Relaxed structures: MnFeGe

Hydrostatic pressure was applied to MnFeGe. The atoms and the lattice relaxed at each pressure.

MnFeGe (P63/mmc), spin-polarized, unstable to distortion according to a learned potential, relaxed in PBEsol (VASP):
{"group": "P6_3/mmc", "cell": {"a": 4.044, "c": 4.952}, "sites": [["Fe", "2c", "1/3", "2/3", 0.25], ["Ge", "2d", "1/3", "2/3", 0.75], ["Mn", "2a", 0, 0, 0]]}

MnFeGe (P63/mmc), spin-polarized, unstable to distortion according to a learned potential, relaxed in OFR2 (VASP):
{"group": "P6_3/mmc", "cell": {"a": 4.056, "c": 4.99}, "sites": [["Fe", "2c", "1/3", "2/3", 0.25], ["Ge", "2d", "1/3", "2/3", 0.75], ["Mn", "2a", 0, 0, 0]]}

MnFeGe (P63/mmc), at 3 GPa, spin-polarized, relaxed in PBEsol (VASP):
{"group": "P6_3/mmc", "cell": {"a": 4.027, "c": 4.924}, "sites": [["Fe", "2c", "1/3", "2/3", 0.25], ["Ge", "2d", "1/3", "2/3", 0.75], ["Mn", "2a", 0, 0, 0]]}

MnFeGe (P63/mmc), at 3 GPa, spin-polarized, relaxed in r2SCAN (VASP) (doubtful):
{"group": "P6_3/mmc", "cell": {"a": 4.146, "c": 5.23}, "sites": [["Fe", "2c", "1/3", "2/3", 0.25], ["Ge", "2d", "1/3", "2/3", 0.75], ["Mn", "2a", 0, 0, 0]]}

MnFeGe (P63/mmc), at 3 GPa, spin-polarized, relaxed in OFR2 (VASP):
{"group": "P6_3/mmc", "cell": {"a": 4.035, "c": 4.962}, "sites": [["Fe", "2c", "1/3", "2/3", 0.25], ["Ge", "2d", "1/3", "2/3", 0.75], ["Mn", "2a", 0, 0, 0]]}

MnFeGe (P63/mmc), at 6 GPa, spin-polarized, relaxed in PBEsol (VASP):
{"group": "P6_3/mmc", "cell": {"a": 4.011, "c": 4.898}, "sites": [["Fe", "2c", "1/3", "2/3", 0.25], ["Ge", "2d", "1/3", "2/3", 0.75], ["Mn", "2a", 0, 0, 0]]}

MnFeGe (P63/mmc), at 6 GPa, spin-polarized, relaxed in r2SCAN (VASP) (doubtful):
{"group": "P6_3/mmc", "cell": {"a": 4.115, "c": 5.187}, "sites": [["Fe", "2c", "1/3", "2/3", 0.25], ["Ge", "2d", "1/3", "2/3", 0.75], ["Mn", "2a", 0, 0, 0]]}

MnFeGe (P63/mmc), at 6 GPa, spin-polarized, relaxed in OFR2 (VASP):
{"group": "P6_3/mmc", "cell": {"a": 4.016, "c": 4.935}, "sites": [["Fe", "2c", "1/3", "2/3", 0.25], ["Ge", "2d", "1/3", "2/3", 0.75], ["Mn", "2a", 0, 0, 0]]}

MnFeGe (P63/mmc), at 9 GPa, spin-polarized, relaxed in PBEsol (VASP):
{"group": "P6_3/mmc", "cell": {"a": 3.996, "c": 4.874}, "sites": [["Fe", "2c", "1/3", "2/3", 0.25], ["Ge", "2d", "1/3", "2/3", 0.75], ["Mn", "2a", 0, 0, 0]]}

MnFeGe (P63/mmc), at 9 GPa, spin-polarized, relaxed in r2SCAN (VASP) (doubtful):
{"group": "P6_3/mmc", "cell": {"a": 4.082, "c": 5.15}, "sites": [["Fe", "2c", "1/3", "2/3", 0.25], ["Ge", "2d", "1/3", "2/3", 0.75], ["Mn", "2a", 0, 0, 0]]}

MnFeGe (P63/mmc), at 9 GPa, spin-polarized, relaxed in OFR2 (VASP):
{"group": "P6_3/mmc", "cell": {"a": 4.0, "c": 4.911}, "sites": [["Fe", "2c", "1/3", "2/3", 0.25], ["Ge", "2d", "1/3", "2/3", 0.75], ["Mn", "2a", 0, 0, 0]]}
